Relaxed structures: CuIn3

In CuIn3, every Cu atom was replaced by Ni, Pd, Ag or Au. Each began in the structure of CuIn3, and the atoms and the lattice relaxed within its symmetry.

CuIn3 (Immm), unstable to distortion according to a learned potential, relaxed in PBEsol:
{"group": "Immm", "cell": {"a": 3.111, "b": 4.429, "c": 12.689}, "sites": [["Cu", "2d", 0, 0.5, 0], ["In", "2b", 0, 0.5, 0.5], ["In", "4i", 0, 0, 0.3137]]}

AgIn3 (Immm), relaxed in PBEsol:
{"group": "Immm", "cell": {"a": 3.158, "b": 4.771, "c": 12.7}, "sites": [["Ag", "2d", 0, 0.5, 0], ["In", "2b", 0, 0.5, 0.5], ["In", "4i", 0, 0, 0.3013]]}

AuIn3 (Immm), held on the lattice of CuIn3, relaxed in PBEsol:
{"group": "Immm", "cell": {"a": 3.11, "b": 4.429, "c": 12.69}, "sites": [["Au", "2d", 0, 0.5, 0], ["In", "2b", 0, 0.5, 0.5], ["In", "4i", 0, 0, 0.3037]]}
